Relaxed structures: PdCu4

Biaxial strain was applied to PdCu4 in the (001) plane. Positive strain is tensile. The atoms and the rest of the lattice relaxed, so that the only stress is the imposed one.

PdCu4 (P42/m), -2.4% biaxial strain in the (001) plane, relaxed in r2SCAN (VASP):
{"group": "P4_2/m", "cell": {"a": 5.698, "c": 7.447}, "sites": [["Cu", "2a", 0, 0, 0], ["Cu", "2f", 0.5, 0.5, 0.25], ["Cu", "4j", 0.1883, 0.6072, 0], ["Cu", "8k", 0.0966, 0.2979, 0.25], ["Pd", "4j", 0.2108, 0.6032, 0.5]]}

PdCu4 (P42/m), -2.4% biaxial strain in the (001) plane, relaxed in PBEsol (VASP):
{"group": "P4_2/m", "cell": {"a": 5.667, "c": 7.409}, "sites": [["Cu", "2a", 0, 0, 0], ["Cu", "2f", 0.5, 0.5, 0.25], ["Cu", "4j", 0.1891, 0.6068, 0], ["Cu", "8k", 0.0971, 0.2982, 0.2501], ["Pd", "4j", 0.21, 0.6031, 0.5]]}

PdCu4 (P42/m), -1.2% biaxial strain in the (001) plane, relaxed in r2SCAN (VASP):
{"group": "P4_2/m", "cell": {"a": 5.768, "c": 7.319}, "sites": [["Cu", "2a", 0, 0, 0], ["Cu", "2f", 0.5, 0.5, 0.25], ["Cu", "4j", 0.1901, 0.6058, 0], ["Cu", "8k", 0.0963, 0.2973, 0.2497], ["Pd", "4j", 0.2096, 0.6029, 0.5]]}

PdCu4 (P42/m), -1.2% biaxial strain in the (001) plane, relaxed in PBEsol (VASP):
{"group": "P4_2/m", "cell": {"a": 5.737, "c": 7.282}, "sites": [["Cu", "2a", 0, 0, 0], ["Cu", "2f", 0.5, 0.5, 0.25], ["Cu", "4j", 0.1906, 0.6055, 0], ["Cu", "8k", 0.097, 0.2978, 0.2497], ["Pd", "4j", 0.2088, 0.6028, 0.5]]}

PdCu4 (P42/m), +1.2% biaxial strain in the (001) plane, relaxed in r2SCAN (VASP):
{"group": "P4_2/m", "cell": {"a": 5.908, "c": 7.063}, "sites": [["Cu", "2a", 0, 0, 0], ["Cu", "2f", 0.5, 0.5, 0.25], ["Cu", "4j", 0.1927, 0.6035, 0], ["Cu", "8k", 0.0962, 0.2965, 0.2489], ["Pd", "4j", 0.2073, 0.6019, 0.5]]}

PdCu4 (P42/m), +1.2% biaxial strain in the (001) plane, relaxed in PBEsol (VASP):
{"group": "P4_2/m", "cell": {"a": 5.876, "c": 7.037}, "sites": [["Cu", "2a", 0, 0, 0], ["Cu", "2f", 0.5, 0.5, 0.25], ["Cu", "4j", 0.1935, 0.603, 0], ["Cu", "8k", 0.0968, 0.2969, 0.2488], ["Pd", "4j", 0.2064, 0.6018, 0.5]]}

PdCu4 (P42/m), +2.4% biaxial strain in the (001) plane, relaxed in r2SCAN (VASP):
{"group": "P4_2/m", "cell": {"a": 5.978, "c": 6.926}, "sites": [["Cu", "2a", 0, 0, 0], ["Cu", "2f", 0.5, 0.5, 0.25], ["Cu", "4j", 0.1947, 0.6027, 0], ["Cu", "8k", 0.096, 0.296, 0.2477], ["Pd", "4j", 0.2059, 0.6011, 0.5]]}

PdCu4 (P42/m), +2.4% biaxial strain in the (001) plane, relaxed in PBEsol (VASP):
{"group": "P4_2/m", "cell": {"a": 5.946, "c": 6.897}, "sites": [["Cu", "2a", 0, 0, 0], ["Cu", "2f", 0.5, 0.5, 0.25], ["Cu", "4j", 0.1948, 0.6018, 0], ["Cu", "8k", 0.0969, 0.2962, 0.2483], ["Pd", "4j", 0.2052, 0.6011, 0.5]]}

PdCu4 (P42/m), +2.4% biaxial strain in the (001) plane, other dimensions held, relaxed in r2SCAN (VASP):
{"group": "P4_2/m", "cell": {"a": 5.978, "c": 7.191}, "sites": [["Cu", "2a", 0, 0, 0], ["Cu", "2f", 0.5, 0.5, 0.25], ["Cu", "4j", 0.1935, 0.6034, 0], ["Cu", "8k", 0.096, 0.297, 0.2486], ["Pd", "4j", 0.2072, 0.6024, 0.5]]}

PdCu4 (P42/m), +2.4% biaxial strain in the (001) plane, other dimensions held, relaxed in PBEsol (VASP):
{"group": "P4_2/m", "cell": {"a": 5.946, "c": 7.159}, "sites": [["Cu", "2a", 0, 0, 0], ["Cu", "2f", 0.5, 0.5, 0.25], ["Cu", "4j", 0.1939, 0.6026, 0], ["Cu", "8k", 0.097, 0.2971, 0.2491], ["Pd", "4j", 0.2063, 0.6023, 0.5]]}
